LaPt4CuGa2 (C2/m)

LaPt4CuGa2 was derived from LaPt4CuAl2 (R-3m) by replacing Al by Ga.

Method
r2SCAN: meta-GGA DFT (VASP), gave the structure
PBEsol: plane-wave DFT (VASP), relaxed for itself
SevenNet-l3i5: machine-learned potential, relaxed for itself

Computing times, on virtual CPUs of a shared Intel Xeon server
Method | k-points | One run
r2SCAN (VASP) | 10×10×4 | not given
r2SCAN (GPAW) | 10×10×4 | 7 min on 8 CPUs
PBEsol (VASP) | 10×10×4 | not given
MS-PBEl (VASP) | 10×10×4 | not given
SevenNet-l3i5 | n/a | under 1 s on 1 CPU
One run is the wall time to compute the 8-atom cell from scratch, at fixed geometry with those k-points, plus any analysis of its bands, orbitals and charges, which differs between methods.

To within 0.02 Å, the relaxed crystal has the higher symmetry R-3m. In a test of crystals so near a higher symmetry, about one in twenty had stopped over 1 meV per atom short of its minimum. The density of states is a broadened average over interpolated bands, and can be 20% or more from the value at the Fermi level itself.

Structure
The crystal is monoclinic (C2/m). Its primitive cell in extended XYZ format, in Å:
8
Lattice="2.1233 -3.6898 -0.0091 4.2571 -0.0108 -0.0091 -2.1147 1.2265 8.9087" pbc="T T T"
Ga 0.008 -0.005 6.309
Ga 4.258 -2.469 2.582
Cu 2.133 -1.237 4.445
La 0 0 0
Pt 0.006 -0.003 3.586
Pt 4.26 -2.471 5.305
Pt 2.13 -1.235 1.918
Pt 2.136 -1.239 6.972

Properties
Method | Formation energy (eV/atom) | Volume per atom (Å³) | Bulk modulus (GPa) | Density of states at E_F (states/eV per atom)
r2SCAN | −0.790 | 17.45 | n/a | 0.39
PBEsol | −0.702 | 17.05 | n/a | 0.42
SevenNet-l3i5 | −0.735 | 17.57 | 136 | n/a

It has no band gap in r2SCAN.

Stability
At 0 K, SevenNet-l3i5 finds no imaginary vibration in a supercell of 32 atoms.